Relaxed structures: MgGaAsO

In MgGaAsO, a fraction x of the Ga atoms was replaced by Al. Every composition used one cell of 16 atoms with 4 of these sites, and the atoms and the lattice relaxed.

MgGaAsO (Pca21), relaxed in optPBE-vdW (VASP):
{"group": "Pca2_1", "cell": {"a": 6.307, "b": 7.339, "c": 6.051}, "sites": [["As", "4a", 0.0747, 0.6527, 0.6437], ["Ga", "4a", 0.0465, 0.6555, 0.0474], ["Mg", "4a", 0.1242, 0.0753, 0.9533], ["O", "4a", 0.0876, 0.0988, 0.6133]]}

MgGaAsO (Pca21), relaxed in LDA (VASP):
{"group": "Pca2_1", "cell": {"a": 6.172, "b": 7.119, "c": 5.93}, "sites": [["As", "4a", 0.0764, 0.6538, 0.6456], ["Ga", "4a", 0.0455, 0.655, 0.049], ["Mg", "4a", 0.1266, 0.0735, 0.9506], ["O", "4a", 0.0864, 0.1004, 0.6126]]}

MgGaAsO (Pca21), relaxed in HSE06 (our DFT code):
{"group": "Pca2_1", "cell": {"a": 6.253, "b": 7.197, "c": 5.998}, "sites": [["As", "4a", 0.078, 0.6523, 0.6454], ["Ga", "4a", 0.046, 0.6549, 0.0472], ["Mg", "4a", 0.1248, 0.0759, 0.9527], ["O", "4a", 0.086, 0.1033, 0.6123]]}

Mg4AlGa3As4O4 (P1), relaxed in PBEsol (our DFT code):
16
Lattice="6.2429 0 -0.002 -0.0001 7.1635 0.0133 -0.0019 0.011 5.9829" pbc="T T T"
Ga 3.416 2.486 0.29
Al 0.243 4.731 0.343
O 2.59 0.73 0.67
O 5.726 6.358 0.675
As 5.766 2.468 0.866
As 2.619 4.685 0.869
Mg 2.335 0.546 2.696
Mg 5.458 6.642 2.719
Ga 5.955 2.491 3.277
Ga 2.828 4.697 3.276
O 0.54 0.738 3.665
O 3.661 6.445 3.669
As 3.606 2.493 3.864
As 0.484 4.69 3.896
Mg 0.8 0.545 5.684
Mg 3.903 6.641 5.695

Mg4AlGa3As4O4 (P1), relaxed in optPBE-vdW (VASP):
16
Lattice="6.3067 0.0053 0.0003 0.0061 7.3071 0.0065 0.0003 0.0055 6.0469" pbc="T T T"
Ga 3.461 2.533 0.283
Al 0.254 4.848 0.331
O 2.612 0.727 0.684
O 5.79 6.496 0.684
As 5.85 2.55 0.859
As 2.652 4.778 0.862
Mg 2.374 0.559 2.737
Mg 5.535 6.76 2.766
Ga 6.013 2.534 3.3
Ga 2.852 4.795 3.299
O 0.557 0.726 3.708
O 3.715 6.592 3.711
As 3.628 2.545 3.889
As 0.475 4.771 3.932
Mg 0.8 0.569 5.758
Mg 3.935 6.756 5.766

Mg4AlGa3As4O4 (P1), relaxed in HSE06 (our DFT code):
16
Lattice="6.2537 0.0037 -0.0003 0.0043 7.1765 0.0066 -0.0003 0.0055 5.9925" pbc="T T T"
Ga 3.425 2.488 0.281
Al 0.252 4.748 0.326
O 2.597 0.744 0.671
O 5.742 6.364 0.673
As 5.776 2.493 0.863
As 2.62 4.687 0.866
Mg 2.349 0.554 2.709
Mg 5.481 6.64 2.733
Ga 5.966 2.491 3.273
Ga 2.834 4.706 3.272
O 0.541 0.746 3.67
O 3.67 6.443 3.672
As 3.617 2.502 3.865
As 0.49 4.686 3.897
Mg 0.796 0.555 5.701
Mg 3.905 6.634 5.711

Mg2AlGaAs2O2 (Pc), relaxed in PBEsol (our DFT code):
{"group": "Pc", "cell": {"a": 5.974, "b": 7.145, "c": 6.246, "beta": 90.13}, "sites": [["Al", "2a", 0.0555, 0.3412, 0.0403], ["As", "2a", 0.1418, 0.3432, 0.4209], ["As", "2a", 0.6489, 0.3472, 0.0778], ["Ga", "2a", 0.5449, 0.346, 0.4528], ["Mg", "2a", 0.4524, 0.0749, 0.8745], ["Mg", "2a", 0.9492, 0.0737, 0.6281], ["O", "2a", 0.111, 0.1133, 0.9184], ["O", "2a", 0.6116, 0.1012, 0.5871]]}

Mg2AlGaAs2O2 (Pc), relaxed in optPBE-vdW (VASP):
{"group": "Pc", "cell": {"a": 6.043, "b": 7.271, "c": 6.31, "beta": 90.02}, "sites": [["Al", "2a", 0.0533, 0.3386, 0.0414], ["As", "2a", 0.1396, 0.3469, 0.4215], ["As", "2a", 0.6487, 0.3478, 0.0752], ["Ga", "2a", 0.5429, 0.3456, 0.4513], ["Mg", "2a", 0.4555, 0.0766, 0.8773], ["Mg", "2a", 0.9513, 0.0777, 0.6256], ["O", "2a", 0.1116, 0.1124, 0.9188], ["O", "2a", 0.6124, 0.0986, 0.5889]]}

Mg2AlGaAs2O2 (Pc), relaxed in LDA (VASP):
{"group": "Pc", "cell": {"a": 5.912, "b": 7.103, "c": 6.175, "beta": 90.15}, "sites": [["Al", "2a", 0.0563, 0.3407, 0.0397], ["As", "2a", 0.1409, 0.3422, 0.423], ["As", "2a", 0.6475, 0.3473, 0.0761], ["Ga", "2a", 0.5455, 0.3447, 0.4531], ["Mg", "2a", 0.4521, 0.0739, 0.874], ["Mg", "2a", 0.9493, 0.0719, 0.6287], ["O", "2a", 0.1115, 0.1117, 0.9183], ["O", "2a", 0.6122, 0.0995, 0.5872]]}

Mg2AlGaAs2O2 (Pc), relaxed in HSE06 (our DFT code):
{"group": "Pc", "cell": {"a": 5.986, "b": 7.152, "c": 6.257, "beta": 90.05}, "sites": [["Al", "2a", 0.0532, 0.3399, 0.0411], ["As", "2a", 0.1418, 0.3458, 0.4198], ["As", "2a", 0.6487, 0.348, 0.0783], ["Ga", "2a", 0.544, 0.3458, 0.4525], ["Mg", "2a", 0.4544, 0.0764, 0.8761], ["Mg", "2a", 0.9507, 0.0767, 0.6264], ["O", "2a", 0.1109, 0.1142, 0.9188], ["O", "2a", 0.6117, 0.1029, 0.5869]]}

Mg4Al3GaAs4O4 (P1), relaxed in PBEsol (our DFT code):
16
Lattice="6.2473 0.0012 -0.0056 0.0013 7.1248 0.0141 -0.0053 0.0119 5.9676" pbc="T T T"
Al 3.374 2.444 0.327
Al 0.261 4.699 0.327
O 2.611 0.815 0.664
O 5.738 6.325 0.663
As 5.751 2.453 0.841
As 2.632 4.69 0.877
Mg 2.322 0.535 2.691
Mg 5.465 6.596 2.702
Ga 5.941 2.48 3.247
Al 2.869 4.706 3.305
O 0.533 0.727 3.649
O 3.642 6.329 3.653
As 3.599 2.459 3.864
As 0.5 4.66 3.87
Mg 0.795 0.546 5.663
Mg 3.919 6.625 5.681

Mg4Al3GaAs4O4 (P1), relaxed in optPBE-vdW (VASP):
16
Lattice="6.3097 -0.0041 -0.0015 -0.0047 7.2339 0.0058 -0.0014 0.0049 6.0412" pbc="T T T"
Al 3.415 2.459 0.312
Al 0.271 4.784 0.312
O 2.639 0.816 0.672
O 5.792 6.417 0.673
As 5.81 2.505 0.84
As 2.658 4.728 0.885
Mg 2.363 0.564 2.742
Mg 5.536 6.669 2.75
Ga 5.989 2.512 3.276
Al 2.887 4.79 3.325
O 0.548 0.718 3.697
O 3.678 6.423 3.695
As 3.616 2.517 3.909
As 0.504 4.727 3.914
Mg 0.789 0.571 5.742
Mg 3.938 6.675 5.767

Mg4Al3GaAs4O4 (P1), relaxed in HSE06 (our DFT code):
16
Lattice="6.2584 -0.0029 -0.0024 -0.0033 7.1255 0.0056 -0.0022 0.0047 5.9815" pbc="T T T"
Al 3.385 2.431 0.312
Al 0.264 4.706 0.311
O 2.617 0.817 0.663
O 5.747 6.312 0.662
As 5.753 2.463 0.844
As 2.626 4.667 0.878
Mg 2.336 0.546 2.707
Mg 5.484 6.575 2.716
Ga 5.95 2.472 3.25
Al 2.867 4.708 3.296
O 0.534 0.737 3.656
O 3.645 6.315 3.656
As 3.608 2.47 3.872
As 0.508 4.652 3.876
Mg 0.788 0.556 5.681
Mg 3.913 6.588 5.702

MgAlAsO (Pca21), relaxed in PBEsol (our DFT code):
{"group": "Pca2_1", "cell": {"a": 6.253, "b": 7.099, "c": 5.959}, "sites": [["Al", "4a", 0.0415, 0.6579, 0.0522], ["As", "4a", 0.0796, 0.6571, 0.6451], ["Mg", "4a", 0.1277, 0.0735, 0.9502], ["O", "4a", 0.0824, 0.1133, 0.6103]]}

MgAlAsO (Pca21), relaxed in optPBE-vdW (VASP):
{"group": "Pca2_1", "cell": {"a": 6.313, "b": 7.192, "c": 6.039}, "sites": [["Al", "4a", 0.0435, 0.6599, 0.0493], ["As", "4a", 0.079, 0.6537, 0.6453], ["Mg", "4a", 0.1247, 0.0783, 0.9528], ["O", "4a", 0.0821, 0.1128, 0.6103]]}

MgAlAsO (Pca21), relaxed in LDA (VASP):
{"group": "Pca2_1", "cell": {"a": 6.179, "b": 7.072, "c": 5.894}, "sites": [["Al", "4a", 0.0411, 0.659, 0.0534], ["As", "4a", 0.0766, 0.6576, 0.6435], ["Mg", "4a", 0.1287, 0.0719, 0.9501], ["O", "4a", 0.082, 0.1112, 0.6108]]}

MgAlAsO (Pca21), relaxed in HSE06 (our DFT code):
{"group": "Pca2_1", "cell": {"a": 6.262, "b": 7.096, "c": 5.976}, "sites": [["Al", "4a", 0.0425, 0.659, 0.0502], ["As", "4a", 0.0806, 0.6548, 0.6457], ["Mg", "4a", 0.126, 0.0766, 0.9517], ["O", "4a", 0.082, 0.1144, 0.6101]]}
